Relaxed structures: Mo2SeTe3

A uniaxial stress strained Mo2SeTe3 along [11-20]. Positive strain is tensile. The atoms and the rest of the lattice relaxed, so that the only stress is the imposed one.

Mo2SeTe3 (P3m1), +0.5% uniaxial strain along [11-20], relaxed in rev-vdW-DF2 (VASP):
{"group": "Cm", "cell": {"a": 6.013, "b": 3.493, "c": 13.781, "beta": 90.01}, "sites": [["Mo", "2a", 0.167, 0.5, 0.7607], ["Mo", "2a", 0.4997, 0.5, 0.2454], ["Se", "2a", 0.0008, 0, 0.8769], ["Te", "2a", 0.0008, 0, 0.6265], ["Te", "2a", 0.1658, 0.5, 0.1121], ["Te", "2a", 0.1659, 0.5, 0.3784]]}

Mo2SeTe3 (P3m1), +1% uniaxial strain along [11-20], relaxed in rev-vdW-DF2 (VASP):
{"group": "Cm", "cell": {"a": 6.006, "b": 3.51, "c": 13.766, "beta": 90.01}, "sites": [["Mo", "2a", 0.167, 0.5, 0.7607], ["Mo", "2a", 0.4997, 0.5, 0.2454], ["Se", "2a", 0.0013, 0, 0.8769], ["Te", "2a", 0.0012, 0, 0.6265], ["Te", "2a", 0.1654, 0.5, 0.1121], ["Te", "2a", 0.1654, 0.5, 0.3784]]}

Mo2SeTe3 (P3m1), +1.5% uniaxial strain along [11-20], relaxed in rev-vdW-DF2 (VASP):
{"group": "Cm", "cell": {"a": 5.999, "b": 3.528, "c": 13.752, "beta": 90.02}, "sites": [["Mo", "2a", 0.1673, 0.5, 0.7607], ["Mo", "2a", 0.4994, 0.5, 0.2455], ["Se", "2a", 0.0021, 0, 0.8768], ["Te", "2a", 0.002, 0, 0.6265], ["Te", "2a", 0.1645, 0.5, 0.1122], ["Te", "2a", 0.1647, 0.5, 0.3784]]}

Mo2SeTe3 (P3m1), +1.5% uniaxial strain along [11-20], other dimensions held, relaxed in rev-vdW-DF2 (VASP):
{"group": "Cm", "cell": {"a": 6.02, "b": 3.528, "c": 13.793, "beta": 90.0}, "sites": [["Mo", "2a", 0.167, 0.5, 0.7607], ["Mo", "2a", 0.4997, 0.5, 0.2454], ["Se", "2a", 0.0014, 0, 0.8764], ["Te", "2a", 0.0015, 0, 0.6271], ["Te", "2a", 0.1652, 0.5, 0.3778], ["Te", "2a", 0.1652, 0.5, 0.1127]]}
